Relaxed structures: Pb2HfTiO6

In Pb2HfTiO6, a fraction x of the Ti atoms was replaced by Sn. Every composition used one cell of 20 atoms with 2 of these sites, and the atoms and the lattice relaxed.

Pb2HfTiO6 (P4mm), relaxed in LAK (VASP):
{"group": "P4mm", "cell": {"a": 5.675, "c": 4.302}, "sites": [["Hf", "1b", 0.5, 0.5, 0.5563], ["O", "1a", 0, 0, 0.1299], ["O", "1b", 0.5, 0.5, 0.0976], ["O", "4d", 0.2436, 0.2436, 0.6311], ["Pb", "2c", 0, 0.5, 0.9942], ["Ti", "1a", 0, 0, 0.5424]]}

Pb4Hf2TiSnO12 (I4mm), relaxed in PBEsol (Quantum ESPRESSO):
{"group": "I4mm", "cell": {"a": 8.074, "c": 8.324}, "sites": [["Hf", "4b", 0, 0.5, 0.2171], ["O", "2a", 0, 0, 0.4439], ["O", "2a", 0, 0, 0.9499], ["O", "4b", 0, 0.5, 0.4555], ["O", "8d", 0, 0.2412, 0.1898], ["O", "8d", 0, 0.251, 0.6869], ["Pb", "8c", 0.234, 0.234, 0.9949], ["Sn", "2a", 0, 0, 0.7042], ["Ti", "2a", 0, 0, 0.2316]]}

Pb4Hf2TiSnO12 (I4mm), relaxed in LAK (VASP):
{"group": "I4mm", "cell": {"a": 8.143, "c": 8.438}, "sites": [["Hf", "4b", 0, 0.5, 0.2179], ["O", "2a", 0, 0, 0.4449], ["O", "2a", 0, 0, 0.9467], ["O", "4b", 0, 0.5, 0.4533], ["O", "8d", 0, 0.2417, 0.1885], ["O", "8d", 0, 0.2504, 0.6869], ["Pb", "8c", 0.2345, 0.2345, 0.997], ["Sn", "2a", 0, 0, 0.7048], ["Ti", "2a", 0, 0, 0.2321]]}

Pb2HfSnO6 (P4mm), relaxed in LAK (VASP):
{"group": "P4mm", "cell": {"a": 5.818, "c": 4.19}, "sites": [["Hf", "1b", 0.5, 0.5, 0.5664], ["O", "1a", 0, 0, 0.0933], ["O", "1b", 0.5, 0.5, 0.0926], ["O", "4d", 0.2491, 0.2491, 0.6241], ["Pb", "2c", 0, 0.5, 0.0065], ["Sn", "1a", 0, 0, 0.5775]]}
